Relaxed structures: BaHfAl4

In BaHfAl4, one Hf atom in 4 was replaced by Ti, Zr or Ta. All runs used one cell of 24 atoms, in which the atoms and the lattice relaxed.

Ti substituting for Hf in BaHfAl4 (F-43m), 1 in 4, spin-polarized, relaxed in PBE (GPAW):
{"group": "P-43m", "cell": {"a": 7.988}, "sites": [["Al", "4e", 0.1249, 0.1249, 0.8751], ["Al", "12i", 0.1225, 0.3721, 0.6279], ["Ba", "4e", 0.2543, 0.2543, 0.2543], ["Hf", "3d", 0, 0, 0.5], ["Ti", "1b", 0.5, 0.5, 0.5]]}

Zr substituting for Hf in BaHfAl4 (F-43m), 1 in 4, relaxed in PBE (GPAW):
{"group": "P-43m", "cell": {"a": 7.991}, "sites": [["Al", "4e", 0.1257, 0.1257, 0.8743], ["Al", "12i", 0.1253, 0.3742, 0.6258], ["Ba", "4e", 0.2498, 0.2498, 0.2498], ["Hf", "3d", 0, 0, 0.5], ["Zr", "1b", 0.5, 0.5, 0.5]]}

Ta substituting for Hf in BaHfAl4 (F-43m), 1 in 4, relaxed in PBE (GPAW):
{"group": "P-43m", "cell": {"a": 7.956}, "sites": [["Al", "4e", 0.1273, 0.1273, 0.8727], ["Al", "12i", 0.1293, 0.3768, 0.6232], ["Ba", "4e", 0.2478, 0.2478, 0.2478], ["Hf", "3d", 0, 0, 0.5], ["Ta", "1b", 0.5, 0.5, 0.5]]}
